Relaxed structures from a DFT study of La on Si's site in Si3N4 (P31c)

They can include metastable forms and reference structures, such as a clean host or a free molecule. Learned potentials proposed many of the starting structures, and made any amorphous part.

A periodic cell (LaN48Si35, charge +3), relaxed in DD-RSH-CAM:
84
Lattice="3.8763 -6.7139 5.6197 -7.7525 0 5.6197 -3.8763 -6.7139 -5.6197" pbc="T T T"
N -3.846 -6.69 -4.005
N -2.69 -8.862 -2.689
N -6.302 -6.714 -2.57
N -2.635 -4.558 -2.622
N -1.66 -11.274 -1.43
Si -3.567 -8.318 -1.363
N -1.001 -6.273 -1.279
N -4.951 -9.354 -1.249
N -3.856 -6.669 -1.189
N -8.765 -6.391 -1.241
Si -2.579 -5.507 -1.2
N -5.579 -4.405 -1.162
N -1.12 -2.632 -1.249
Si -5.504 -6.129 -1.147
N -1.195 -8.464 -0.506
Si -6.192 -9.551 0.001
N -2.334 -8.515 0.043
Si -7.96 -7.27 0.017
Si -2.264 -2.893 0.021
Si -0.274 -7.009 0.083
Si -5.19 -3.28 0.065
La -3.322 -11.015 0.18
N -6.292 -6.801 0.215
N -2.656 -4.568 0.228
N -5.427 -9.057 1.513
N -8.758 -7.015 1.533
N -1.656 -2.293 1.537
Si 0.224 -11.665 1.634
N -1.262 -10.91 1.62
Si -10.295 -7.814 1.582
Si -5.457 -7.295 1.638
N -1.01 -6.9 1.606
N -5.002 -4.093 1.572
Si -1.591 -0.552 1.638
Si -2.488 -7.73 1.725
N -3.841 -6.697 1.656
Si -3.535 -4.99 1.658
N -7.728 -4.475 2.489
N 0.047 -4.474 2.533
N -3.827 -11.194 2.603
Si -5.211 -10.176 2.833
Si -7.942 -6.155 2.779
Si -6.158 -3.829 2.815
Si 1.653 -3.845 2.773
Si -1.304 -3.441 2.775
Si -4.065 -12.919 2.88
Si -2.195 -10.537 2.927
Si -0.145 -6.145 2.868
Si -9.068 -3.463 2.877
N -6.474 -11.323 3.014
N -2.626 -8.835 3.013
N 1.42 -6.847 2.989
N -6.311 -6.718 3.007
N -2.581 -4.588 3.033
N -6.525 -2.149 3.008
Si 2.321 -6.222 4.332
N -5.562 -4.427 4.342
Si -6.445 -12.32 4.43
N -4.942 -9.348 4.353
Si -3.472 -8.372 4.45
N -0.954 -6.341 4.412
Si -5.493 -6.155 4.419
Si -7.389 -1.731 4.442
N -3.845 -6.698 4.452
Si -2.54 -5.562 4.452
N 0.033 -8.983 5.334
N -3.861 -2.233 5.303
Si -0.203 -7.341 5.644
Si -5.206 -3.281 5.592
Si -5.665 -9.878 5.748
N -6.549 -11.267 5.815
N -2.562 -8.785 5.833
N -6.339 -6.868 5.776
N 1.437 -6.727 5.805
N -2.569 -4.55 5.847
N -6.451 -2.109 5.806
N -4.995 -4.103 7.094
N -5.45 -9.067 7.17
Si -5.48 -7.327 7.226
N -0.988 -6.99 7.169
N -3.863 -6.708 7.237
Si -3.536 -5.008 7.248
Si -2.531 -7.818 7.276
N -3.824 -6.764 10.048

A periodic cell (LaN48Si35, charge +2, net moment 1 μB), relaxed in DD-RSH-CAM:
84
Lattice="3.8763 -6.7139 5.6197 -7.7525 0 5.6197 -3.8763 -6.7139 -5.6197" pbc="T T T"
N -3.845 -6.694 -4.012
N -2.639 -8.845 -2.661
N -6.313 -6.711 -2.577
N -2.636 -4.546 -2.625
N -1.652 -11.303 -1.441
Si -3.466 -8.287 -1.285
N -1.01 -6.259 -1.295
N -1.122 -2.63 -1.253
N -4.913 -9.326 -1.233
N -3.861 -6.644 -1.207
N -8.774 -6.395 -1.244
Si -5.499 -6.13 -1.156
Si -2.566 -5.505 -1.2
N -5.589 -4.402 -1.153
N -1.012 -8.685 -0.341
Si -6.172 -9.542 -0.007
Si -7.959 -7.267 0.014
Si -0.328 -7.101 0.038
Si -2.262 -2.889 0.027
N -2.358 -8.583 0.086
Si -5.192 -3.278 0.068
La -3.299 -10.984 0.166
N -6.294 -6.796 0.208
N -2.658 -4.557 0.227
N -5.441 -9.049 1.52
N -8.755 -7.004 1.526
N -1.647 -2.289 1.542
Si 0.224 -11.67 1.639
Si -10.287 -7.813 1.595
Si -5.461 -7.285 1.638
N -1.037 -6.877 1.585
N -4.998 -4.088 1.577
Si -1.59 -0.551 1.637
N -1.269 -10.937 1.651
Si -2.496 -7.757 1.669
N -3.848 -6.694 1.656
Si -3.524 -4.991 1.658
N -7.725 -4.465 2.47
N 0.056 -4.457 2.542
N -3.834 -11.192 2.599
Si -5.214 -10.171 2.831
Si -7.954 -6.142 2.788
Si -0.164 -6.137 2.839
Si -6.159 -3.83 2.815
Si 1.666 -3.834 2.787
Si -1.283 -3.418 2.8
Si -4.073 -12.912 2.877
Si -2.206 -10.527 2.941
Si -9.067 -3.462 2.865
N -6.474 -11.325 3.01
N -2.632 -8.829 3.012
N 1.399 -6.855 2.972
N -6.318 -6.703 3.002
N -2.575 -4.567 3.037
N -6.522 -2.146 3.007
N -4.96 -9.335 4.346
Si 2.31 -6.242 4.315
N -5.566 -4.423 4.347
Si -6.456 -12.319 4.43
Si -3.478 -8.362 4.441
N -0.959 -6.343 4.399
Si -5.511 -6.157 4.428
Si -2.538 -5.557 4.446
Si -7.389 -1.735 4.443
N -3.853 -6.686 4.453
N 0.032 -8.978 5.338
N -3.852 -2.232 5.297
Si -0.207 -7.333 5.634
Si -5.202 -3.277 5.594
Si -5.734 -9.842 5.726
N -6.561 -11.267 5.812
N -2.569 -8.783 5.831
N -6.366 -6.887 5.761
N 1.438 -6.733 5.798
N -2.568 -4.544 5.843
N -6.451 -2.109 5.812
N -4.991 -4.098 7.095
N -5.464 -9.065 7.16
Si -5.501 -7.323 7.206
N -0.995 -6.983 7.162
N -3.874 -6.706 7.232
Si -3.536 -5.006 7.243
Si -2.539 -7.814 7.271
N -3.828 -6.771 10.039

A periodic cell (LaN48Si35, charge +1), relaxed in DD-RSH-CAM:
84
Lattice="3.8763 -6.7139 5.6197 -7.7525 0 5.6197 -3.8763 -6.7139 -5.6197" pbc="T T T"
N -3.871 -6.647 -4.027
N -2.69 -8.83 -2.638
N -6.29 -6.621 -2.649
N -2.537 -4.629 -2.604
N -1.648 -11.27 -1.462
N -5 -9.307 -1.28
N -8.735 -6.387 -1.313
N -5.51 -4.317 -1.319
N -1.117 -2.621 -1.269
Si -3.524 -8.266 -1.217
N -3.893 -6.61 -1.238
N -1.05 -6.572 -1.238
Si -5.5 -6.061 -1.21
Si -2.513 -5.596 -1.166
La -3.407 -10.916 0.044
Si -6.217 -9.532 -0.026
Si -7.969 -7.236 -0.014
Si -5.196 -3.237 0.007
Si -2.262 -2.891 -0.011
N -2.737 -8.638 0.207
Si -0.388 -7.507 0.152
N -6.318 -6.723 0.164
N -2.645 -4.559 0.205
N -0.09 -9.229 0.523
N -0.844 -10.364 1.434
N -5.531 -9.017 1.506
N -8.766 -7.021 1.52
N -5.028 -4.062 1.517
N -1.664 -2.275 1.512
Si 0.412 -11.667 1.592
Si -10.308 -7.809 1.608
Si -2.649 -7.739 1.619
Si -5.518 -7.254 1.615
N -1.141 -6.907 1.575
Si -3.555 -4.963 1.631
Si -1.601 -0.541 1.596
N -3.936 -6.62 1.675
N -3.742 -11.104 2.484
N -7.705 -4.546 2.582
N 0.023 -4.456 2.553
Si -4.054 -12.837 2.81
Si -2.104 -10.303 2.805
Si -5.202 -10.109 2.835
Si -0.214 -6.158 2.791
Si -6.157 -3.856 2.818
Si 1.635 -3.815 2.77
Si -9.008 -3.476 2.842
Si -1.326 -3.407 2.784
Si -7.987 -6.229 2.86
N -6.419 -11.332 2.978
N -2.706 -8.735 3.037
N 1.377 -6.838 2.957
N -6.348 -6.744 3.017
N -2.617 -4.556 3.017
N -6.51 -2.161 3.004
Si 2.312 -6.214 4.286
Si -6.403 -12.309 4.419
N -5.083 -9.32 4.375
N -0.991 -6.328 4.374
Si -2.59 -5.564 4.424
N -5.564 -4.444 4.358
Si -7.392 -1.721 4.429
Si -3.595 -8.382 4.482
N -3.905 -6.689 4.48
Si -5.571 -6.202 4.461
N 0.041 -8.947 5.307
N -3.887 -2.208 5.272
Si -0.218 -7.3 5.604
Si -5.218 -3.269 5.588
N -6.394 -11.359 5.826
Si -6.154 -9.668 5.756
N -2.575 -8.77 5.812
N -6.407 -7.017 5.771
N 1.431 -6.68 5.779
N -2.601 -4.537 5.817
N -6.477 -2.101 5.816
N -0.998 -6.96 7.136
N -4.998 -4.079 7.096
N -5.332 -9.097 7.165
Si -5.497 -7.385 7.223
N -3.879 -6.7 7.243
Si -3.537 -5.002 7.239
Si -2.546 -7.817 7.263
N -3.817 -6.751 10.02

A periodic cell (LaN48Si35, charge -1), relaxed in DD-RSH-CAM:
84
Lattice="3.8763 -6.7139 5.6197 -7.7525 0 5.6197 -3.8763 -6.7139 -5.6197" pbc="T T T"
N -3.857 -6.716 -4.005
N -2.687 -8.853 -2.625
N -6.339 -6.718 -2.569
N -2.621 -4.565 -2.625
N -4.986 -9.332 -1.27
N -1.029 -6.36 -1.281
N -1.139 -2.631 -1.289
Si -3.516 -8.285 -1.204
N -3.884 -6.615 -1.232
N -8.784 -6.404 -1.242
Si -5.509 -6.116 -1.156
Si -2.539 -5.535 -1.199
N -5.626 -4.391 -1.135
Si -6.19 -9.545 -0.004
Si -7.965 -7.255 0.023
Si -0.197 -7.309 -0.038
Si -2.271 -2.893 -0.002
Si -5.215 -3.261 0.07
La -3.277 -10.946 0.183
N -2.776 -8.677 0.212
N -6.301 -6.784 0.218
N -2.663 -4.559 0.22
N -5.534 -9.042 1.545
N -8.757 -7.024 1.543
N -1.024 -6.992 1.512
N -1.666 -2.298 1.527
Si 0.235 -11.68 1.624
Si -10.301 -7.829 1.628
Si -2.535 -7.823 1.612
N -5 -4.069 1.575
Si -1.604 -0.552 1.642
N -1.283 -10.996 1.706
Si -5.47 -7.281 1.662
N -3.865 -6.675 1.693
Si -3.536 -5.001 1.653
N -7.732 -4.472 2.501
N 0.037 -4.478 2.523
N -3.858 -11.182 2.59
Si -7.966 -6.155 2.828
Si -0.185 -6.188 2.768
Si -6.17 -3.829 2.816
Si 1.645 -3.832 2.795
Si -9.094 -3.433 2.763
Si -1.3 -3.429 2.793
Si -4.094 -12.892 2.876
Si -5.236 -10.139 2.88
N -6.47 -11.339 3.026
Si -2.235 -10.514 2.951
N -2.644 -8.825 3.046
N 1.388 -6.864 2.987
N -6.305 -6.653 3.022
N -2.584 -4.582 3.026
N -6.524 -2.141 3.012
N 2.217 -4.598 4.166
Si 2.294 -6.244 4.313
N -5.529 -4.38 4.333
N -4.989 -9.343 4.37
N -0.967 -6.354 4.368
Si -2.542 -5.575 4.44
Si -7.41 -1.733 4.442
Si -6.463 -12.292 4.486
Si -3.55 -8.4 4.46
N -3.851 -6.69 4.47
Si -5.495 -6.115 4.466
N -7.655 -8.84 5.151
N 0.02 -8.973 5.332
N -3.866 -2.217 5.295
Si -6.278 -9.574 5.588
Si -0.218 -7.32 5.621
Si -5.205 -3.259 5.602
N -6.562 -11.287 5.846
N -2.573 -8.766 5.84
N 1.431 -6.744 5.802
N -2.591 -4.548 5.838
N -6.472 -2.113 5.822
N -6.314 -6.622 5.861
N -5.51 -9.039 7.1
N -4.981 -4.057 7.112
Si -5.505 -7.319 7.202
N -1.002 -6.985 7.16
Si -2.554 -7.806 7.275
N -3.868 -6.692 7.264
Si -3.538 -4.997 7.264
N -3.84 -6.772 10.049

A periodic cell (LaN48Si35, charge -2, net moment 1 μB), relaxed in DD-RSH-CAM:
84
Lattice="3.8763 -6.7139 5.6197 -7.7525 0 5.6197 -3.8763 -6.7139 -5.6197" pbc="T T T"
N -3.851 -6.72 -4.012
N -2.659 -8.833 -2.623
N -6.34 -6.708 -2.588
N -2.62 -4.575 -2.627
N -1.491 -11.317 -1.51
N -5.016 -9.306 -1.27
N -8.774 -6.389 -1.257
N -1.029 -6.355 -1.276
N -1.14 -2.643 -1.285
Si -3.495 -8.333 -1.176
N -3.881 -6.639 -1.231
Si -5.501 -6.116 -1.175
Si -2.552 -5.548 -1.199
N -5.624 -4.387 -1.163
La -3.31 -11.027 0.048
Si -6.188 -9.542 0.002
Si -0.211 -7.303 -0.02
Si -7.96 -7.242 0.007
Si -2.278 -2.892 0.001
Si -5.225 -3.264 0.054
N -6.302 -6.763 0.21
N -2.669 -4.562 0.218
N -2.777 -8.674 0.252
N -8.753 -7.016 1.532
N -1.028 -6.971 1.53
N -1.657 -2.311 1.53
Si 0.233 -11.683 1.617
N -5.578 -9.016 1.56
Si -10.295 -7.826 1.625
Si -2.545 -7.815 1.627
N -5.006 -4.068 1.568
Si -1.598 -0.557 1.635
N -1.273 -11.003 1.69
Si -5.481 -7.268 1.658
N -3.876 -6.662 1.709
Si -3.539 -4.995 1.655
N -7.737 -4.474 2.499
N -3.867 -11.151 2.582
N 0.059 -4.473 2.61
Si -4.093 -12.86 2.844
Si -7.972 -6.155 2.828
Si -0.182 -6.188 2.802
Si -6.174 -3.835 2.812
Si 1.683 -3.808 2.84
Si -9.099 -3.437 2.767
Si -1.297 -3.425 2.815
Si -2.249 -10.505 2.907
Si -5.234 -10.124 2.869
N -6.458 -11.338 3.014
N 1.385 -6.875 2.996
N -6.313 -6.642 3.025
N -2.582 -4.585 3.029
N -6.535 -2.154 3.016
N -2.643 -8.813 3.059
Si 2.315 -6.237 4.305
N -5.531 -4.378 4.329
N -5.001 -9.331 4.369
N -0.994 -6.385 4.382
Si -2.551 -5.58 4.448
Si -7.41 -1.743 4.446
Si -6.461 -12.289 4.475
Si -3.556 -8.403 4.465
N -3.863 -6.691 4.479
Si -5.504 -6.114 4.471
N -7.656 -8.83 5.168
N 0.013 -8.973 5.341
N -3.868 -2.208 5.29
Si -6.281 -9.574 5.589
Si -0.213 -7.312 5.642
Si -5.201 -3.255 5.601
N -6.551 -11.289 5.844
N -2.594 -8.782 5.85
N 1.46 -6.79 5.779
N -2.607 -4.547 5.838
N -6.474 -2.119 5.824
N -6.322 -6.615 5.868
N -5.514 -9.04 7.105
N -4.988 -4.05 7.103
Si -5.512 -7.316 7.208
N -1.013 -7.016 7.176
Si -2.562 -7.817 7.281
N -3.873 -6.695 7.268
Si -3.551 -4.992 7.272
N -3.819 -6.788 10.048

A periodic cell (LaN48Si35, charge -3), relaxed in DD-RSH-CAM:
84
Lattice="3.8763 -6.7139 5.6197 -7.7525 0 5.6197 -3.8763 -6.7139 -5.6197" pbc="T T T"
N -3.842 -6.722 -4.013
N -2.637 -8.812 -2.627
N -6.339 -6.704 -2.597
N -2.619 -4.582 -2.628
N -1.368 -11.311 -1.565
N -5.024 -9.302 -1.273
N -8.766 -6.378 -1.263
N -1.028 -6.35 -1.27
N -1.15 -2.65 -1.281
Si -3.478 -8.37 -1.166
N -3.879 -6.654 -1.227
Si -5.495 -6.114 -1.186
Si -2.56 -5.553 -1.197
N -5.616 -4.381 -1.181
La -3.335 -11.093 -0.029
Si -6.179 -9.546 0.005
Si -0.217 -7.296 -0.005
Si -7.955 -7.234 -0.006
Si -5.231 -3.256 0.048
Si -2.297 -2.87 0.004
N -6.3 -6.748 0.206
N -2.684 -4.55 0.211
N -2.782 -8.677 0.275
N -8.744 -7.012 1.524
N -1.027 -6.96 1.545
N -1.647 -2.324 1.536
Si 0.238 -11.688 1.61
N -5.598 -9.001 1.566
Si -10.286 -7.82 1.617
Si -2.547 -7.809 1.634
N -5.016 -4.065 1.566
Si -1.588 -0.568 1.635
N -1.26 -11.005 1.679
Si -5.484 -7.26 1.653
N -3.881 -6.651 1.715
Si -3.544 -4.987 1.655
N -7.743 -4.478 2.498
N -3.868 -11.14 2.567
N 0.074 -4.473 2.655
Si -4.093 -12.845 2.818
Si -7.976 -6.156 2.829
Si -0.17 -6.188 2.838
Si -6.182 -3.839 2.813
Si -9.101 -3.439 2.771
Si -1.29 -3.429 2.824
Si -2.255 -10.504 2.876
Si -5.229 -10.122 2.854
Si 1.702 -3.783 2.875
N -6.445 -11.341 3
N 1.389 -6.888 2.997
N -6.316 -6.636 3.024
N -2.583 -4.586 3.03
N -6.562 -2.169 3.022
N -2.643 -8.81 3.063
Si 2.306 -6.214 4.307
N -5.532 -4.377 4.328
N -5.011 -9.327 4.36
N -1.01 -6.395 4.396
Si -6.464 -12.29 4.463
Si -3.561 -8.408 4.464
N -3.871 -6.695 4.477
Si -5.507 -6.112 4.471
Si -2.558 -5.585 4.453
Si -7.424 -1.741 4.451
N -7.652 -8.82 5.182
N -3.863 -2.204 5.285
N -0.004 -8.948 5.361
Si -6.28 -9.578 5.587
Si -5.198 -3.249 5.599
Si -0.207 -7.265 5.692
N -6.542 -11.291 5.839
N 1.5 -6.846 5.771
N -2.621 -4.549 5.838
N -6.475 -2.117 5.82
N -2.622 -8.801 5.858
N -6.324 -6.612 5.869
N -5.514 -9.045 7.104
N -4.996 -4.042 7.095
Si -5.515 -7.318 7.21
N -1.036 -7.062 7.218
Si -2.581 -7.835 7.288
N -3.88 -6.698 7.265
Si -3.568 -4.989 7.279
N -3.815 -6.789 10.046

A periodic cell (LaN48Si35, net moment 1 μB), relaxed in DD-RSH-CAM:
84
Lattice="3.8763 -6.7139 5.6197 -7.7525 0 5.6197 -3.8763 -6.7139 -5.6197" pbc="T T T"
N -3.862 -6.713 -4.005
N -2.679 -8.855 -2.633
N -6.34 -6.714 -2.571
N -2.626 -4.569 -2.622
N -1.652 -11.294 -1.45
N -4.973 -9.333 -1.26
N -1.045 -6.359 -1.284
N -1.141 -2.63 -1.278
Si -3.499 -8.285 -1.212
N -3.891 -6.624 -1.227
N -8.79 -6.4 -1.24
Si -5.516 -6.121 -1.155
Si -2.564 -5.531 -1.196
N -5.622 -4.394 -1.139
Si -6.192 -9.546 -0.006
Si -7.973 -7.259 0.021
Si -0.269 -7.233 -0.004
Si -2.275 -2.895 0.007
Si -5.215 -3.265 0.071
La -3.285 -10.941 0.194
N -2.662 -8.657 0.171
N -6.309 -6.788 0.217
N -2.665 -4.563 0.223
N -5.514 -9.046 1.537
N -8.768 -7.02 1.539
N -1.03 -6.993 1.536
N -1.668 -2.297 1.531
Si 0.227 -11.685 1.637
Si -10.308 -7.829 1.622
Si -2.55 -7.828 1.612
N -5.006 -4.074 1.577
Si -1.609 -0.553 1.643
N -1.27 -10.959 1.694
Si -5.475 -7.284 1.653
N -3.869 -6.682 1.683
Si -3.541 -5.001 1.656
N -7.736 -4.476 2.508
N 0.031 -4.479 2.524
N -3.859 -11.184 2.6
Si -7.973 -6.156 2.816
Si -0.188 -6.179 2.793
Si -6.173 -3.829 2.817
Si 1.638 -3.836 2.788
Si -9.091 -3.444 2.796
Si -1.304 -3.427 2.797
Si -4.097 -12.897 2.877
Si -5.235 -10.145 2.87
N -6.479 -11.331 3.024
Si -2.232 -10.516 2.951
N -2.657 -8.83 3.038
N 1.39 -6.848 2.984
N -6.32 -6.673 3.015
N -2.587 -4.585 3.028
N -6.533 -2.143 3.013
Si 2.295 -6.233 4.32
N -5.545 -4.395 4.337
N -4.993 -9.338 4.37
N -0.974 -6.356 4.376
Si -5.502 -6.128 4.444
Si -2.548 -5.573 4.443
Si -7.412 -1.732 4.444
Si -6.467 -12.297 4.473
Si -3.539 -8.394 4.459
N -3.86 -6.692 4.468
N -7.565 -8.788 5.117
N 0.018 -8.974 5.336
N -3.871 -2.222 5.298
Si -6.169 -9.625 5.627
Si -0.22 -7.322 5.627
Si -5.212 -3.265 5.599
N -6.584 -11.278 5.839
N -2.578 -8.771 5.84
N -6.336 -6.719 5.818
N 1.426 -6.736 5.803
N -2.593 -4.549 5.84
N -6.475 -2.114 5.821
N -5.507 -9.049 7.124
N -4.996 -4.078 7.103
Si -5.506 -7.324 7.212
N -1.009 -6.985 7.163
Si -2.556 -7.81 7.275
N -3.877 -6.698 7.256
Si -3.544 -5 7.26
N -3.842 -6.769 10.049

A periodic cell (LaN48Si35, charge +3, net moment 2 μB), relaxed in DD-RSH-CAM:
84
Lattice="3.8763 -6.7139 5.6197 -7.7525 0 5.6197 -3.8763 -6.7139 -5.6197" pbc="T T T"
N -3.844 -6.694 -4.007
N -2.61 -8.837 -2.648
N -6.309 -6.711 -2.58
N -2.636 -4.543 -2.628
N -1.659 -11.273 -1.429
Si -3.522 -8.282 -1.335
N -1.017 -6.282 -1.311
N -1.12 -2.626 -1.25
N -4.918 -9.336 -1.241
N -3.865 -6.642 -1.203
N -8.77 -6.393 -1.248
Si -5.509 -6.126 -1.157
Si -2.577 -5.497 -1.207
N -5.588 -4.402 -1.158
N -1.136 -8.697 -0.194
Si -6.181 -9.542 -0.004
Si -7.959 -7.269 0.007
Si -0.294 -7.002 0.03
Si -2.259 -2.889 0.024
N -2.405 -8.595 0.099
Si -5.191 -3.28 0.065
La -3.355 -11.039 0.181
N -6.292 -6.801 0.206
N -2.646 -4.564 0.226
N -5.433 -9.052 1.516
N -8.754 -7.002 1.52
N -1.648 -2.29 1.541
Si 0.224 -11.669 1.635
N -1.272 -10.935 1.631
Si -10.283 -7.809 1.588
Si -5.466 -7.291 1.634
N -1.021 -6.909 1.567
N -3.846 -6.696 1.65
N -4.999 -4.092 1.573
Si -1.591 -0.55 1.633
Si -2.51 -7.746 1.724
Si -3.528 -4.986 1.653
N -7.727 -4.461 2.472
N 0.053 -4.461 2.527
N -3.832 -11.192 2.595
Si -5.213 -10.174 2.833
Si -7.945 -6.138 2.766
Si -0.155 -6.14 2.842
Si -6.157 -3.823 2.813
Si 1.663 -3.839 2.775
Si -1.296 -3.428 2.786
Si -4.07 -12.916 2.875
Si -2.202 -10.537 2.932
Si -9.066 -3.453 2.873
N -6.478 -11.318 3.012
N -2.621 -8.833 3.024
N 1.412 -6.837 2.971
N -6.315 -6.707 2.999
N -2.573 -4.582 3.03
N -6.518 -2.14 3.01
Si 2.32 -6.225 4.32
N -5.562 -4.421 4.341
Si -6.447 -12.317 4.427
N -4.947 -9.341 4.35
N -3.85 -6.692 4.448
N -0.956 -6.349 4.391
Si -5.498 -6.149 4.413
Si -2.538 -5.561 4.446
Si -7.387 -1.728 4.444
Si -3.474 -8.367 4.453
N 0.035 -8.987 5.332
N -3.855 -2.233 5.295
Si -0.204 -7.345 5.631
Si -5.204 -3.276 5.591
Si -5.669 -9.877 5.744
N -6.552 -11.267 5.813
N -2.563 -8.783 5.835
N -6.359 -6.871 5.759
N 1.438 -6.73 5.794
N -2.561 -4.545 5.84
N -6.453 -2.11 5.815
N -4.99 -4.1 7.091
N -5.456 -9.06 7.163
Si -5.487 -7.321 7.211
N -0.99 -6.979 7.156
N -3.867 -6.704 7.228
Si -3.533 -5.005 7.242
Si -2.532 -7.811 7.274
N -3.825 -6.762 10.042

A periodic cell (LaN48Si35, charge -3, net moment 2 μB), relaxed in DD-RSH-CAM:
84
Lattice="3.8763 -6.7139 5.6197 -7.7525 0 5.6197 -3.8763 -6.7139 -5.6197" pbc="T T T"
N -3.845 -6.721 -4.007
N -2.668 -8.829 -2.618
N -6.341 -6.708 -2.587
N -2.602 -4.577 -2.625
N -1.48 -11.293 -1.492
N -5.056 -9.219 -1.275
N -8.775 -6.384 -1.258
N -1.017 -6.355 -1.273
N -1.134 -2.647 -1.274
Si -3.512 -8.323 -1.17
N -3.877 -6.622 -1.229
Si -5.503 -6.108 -1.18
Si -2.542 -5.546 -1.2
N -5.649 -4.383 -1.184
La -3.552 -11.089 -0.098
Si -6.188 -9.529 0.019
Si -0.19 -7.301 -0.021
Si -7.959 -7.233 0.01
Si -5.239 -3.273 0.04
Si -2.264 -2.902 0.027
N -2.793 -8.714 0.242
N -6.305 -6.745 0.215
N -2.659 -4.573 0.216
N -8.747 -7.013 1.54
N -1.017 -6.987 1.521
Si 0.242 -11.682 1.619
N -5.602 -8.996 1.58
Si -10.293 -7.825 1.633
Si -2.542 -7.838 1.602
Si -3.556 -5.006 1.636
N -5.031 -4.085 1.55
N -1.641 -2.327 1.552
Si -1.591 -0.573 1.643
N -1.241 -10.998 1.688
Si -5.48 -7.26 1.66
N -3.873 -6.674 1.689
N -3.874 -11.165 2.532
N -7.733 -4.47 2.503
N 0.054 -4.494 2.653
Si -4.093 -12.865 2.84
Si -0.172 -6.223 2.818
Si -7.962 -6.15 2.833
Si -6.172 -3.832 2.813
Si -9.092 -3.433 2.774
Si -2.258 -10.514 2.856
Si -5.224 -10.123 2.86
Si 1.674 -3.805 2.86
Si -1.318 -3.456 2.878
N -6.459 -11.327 3.024
N -2.649 -8.822 3.039
N 1.406 -6.883 3.002
N -6.298 -6.623 3.03
N -2.63 -4.579 3.004
N -6.54 -2.15 3.014
Si 2.297 -6.209 4.33
N -5.531 -4.365 4.334
N -4.976 -9.332 4.364
Si -3.537 -8.375 4.448
N -1.008 -6.506 4.355
Si -2.464 -5.52 4.449
Si -7.413 -1.73 4.449
Si -6.467 -12.281 4.477
N -3.827 -6.662 4.479
Si -5.466 -6.103 4.473
N -7.623 -8.82 5.156
N -3.872 -2.2 5.302
N 0.021 -9.005 5.362
Si -6.256 -9.575 5.585
Si -0.206 -7.343 5.64
Si -5.201 -3.248 5.61
N -6.528 -11.287 5.85
N -2.592 -8.78 5.843
N 1.458 -6.809 5.795
N -6.471 -2.107 5.824
N -6.301 -6.608 5.868
N -2.629 -4.528 5.872
N -5.499 -9.038 7.107
N -5.005 -4.042 7.115
Si -5.498 -7.313 7.212
N -1.006 -7.034 7.179
Si -2.559 -7.815 7.274
N -3.866 -6.689 7.277
Si -3.566 -4.979 7.29
N -3.827 -6.776 10.056
